Computed properties of BaPbSnO4 (Cmc21)

BaPbSnO4 was modelled from Sr2SnO4 (Cmce) by replacing 50% of the Sr by Ba in an ordered pattern, then replacing Sr by Pb.

VASP relaxed the cell in HSE06, with PBE PAW potentials (O, Sn_d, Ba_sv_GW, Pb_d), a 520 eV cutoff, Gaussian smearing of 0.02 eV, 25% exact exchange screened at 0.2 1/Å, and energies, forces and stresses corrected to twice the k-points along each axis by r2SCAN's change. That geometry also served for G0W0@HSE06 (VASP).

Computing times, on virtual CPUs of a shared Intel Xeon server
Method | k-points | One run
HSE06 (VASP) | 3×3×3 | 20 min on 16 CPUs
r2SCAN (VASP) | 5×5×5 | 5.6 min on 4 CPUs
r2SCAN0 (VASP) | 3×3×3 | 7.8 min on 16 CPUs
G0W0@HSE06 (VASP) | 2×2×2 | 32 min on 16 CPUs
evGW0@r2SCAN (VASP) | 2×2×2 | 15 min on 16 CPUs
G0W0+BSE (VASP) | 4×4×4 | 21 min on 16 CPUs
One run is the wall time to compute the 14-atom cell from scratch, at fixed geometry with those k-points, plus any analysis of its bands, orbitals and charges, which differs between methods. Semilocal runs correct the energies, forces and stresses of HSE06 (VASP) for a coarse k-mesh, and a single run's time leaves them out. The time of a method with +BSE in its name includes its semilocal bands and screening, but not the run whose gap it borrows.

A machine-learned potential finds that this structure, once disturbed, distorts and gains at least 12 meV per atom. The G0W0@HSE06 gap is rough, as its basis and k-mesh aren't fully converged. Spin-orbit coupling is left out of the properties listed below, though the crystal holds Pb. The HSE06 k-mesh is coarse, which can put its gap about 0.05 eV off.

Band gap (eV): HSE06 gives 4.08, G0W0@HSE06 gives 4.46
Formation energy (eV/atom): HSE06 gives −1.861
Volume per atom (Å³): HSE06 gives 16.21

In HSE06 the gap is indirect. The self-consistent evGW0@r2SCAN in the program VASP gives a band gap of 4.08 eV. GAM typically makes a semiconductor's gap 0.7 eV too narrow. GAM in the program VASP disagrees on the band gap, giving 2.67 eV. Local-orbital PBEsol in the program SIESTA disagrees on the band gap, giving 2.68 eV. TASK in the program GPAW has no result, as it didn't converge within the allowed steps. Excitons were added by the Bethe-Salpeter equation (G0W0+BSE, in VASP), on r2SCAN bands moved rigidly to the gap of G0W0@HSE06. In tests, such excitons' binding energies lay 10 to 90% above those of published calculations. The ions are held still. In a polar crystal their screening weakens the real binding, at times severalfold if it is well under 1 eV. The equation's k-mesh and limited bands can put its refractive index 5% off, or 10% near the absorption edge. Too narrow a borrowed gap puts the excitons too low by as much, and an index too high. In G0W0+BSE, the lowest direct exciton's binding energy is 0.61 eV, the lowest bright exciton's energy is 4.15 eV and the mean refractive index at 589 nm is 2.31. The binding energy counts from the smallest direct gap, and that exciton is bright.

At 0 K, the machine-learned potential SevenNet-0 finds it unstable, with imaginary vibration at the zone centre (down to 101i cm⁻¹).

data_BaPbSnO4
_symmetry_space_group_name_H-M 'Cmc21'
_symmetry_Int_Tables_number 36
_cell_length_a 5.815
_cell_length_b 13.27
_cell_length_c 5.883
_cell_angle_alpha 90
_cell_angle_beta 90
_cell_angle_gamma 90
loop_
_atom_site_label
_atom_site_fract_x
_atom_site_fract_y
_atom_site_fract_z
O1 0.2386 0.2499 0.2672
O2 0 0.097 0.0454
O3 0 0.5942 0.4865
Pb1 0 0.1077 0.4361
Ba1 0 0.3994 0.498
Sn1 0 0.7474 0.4996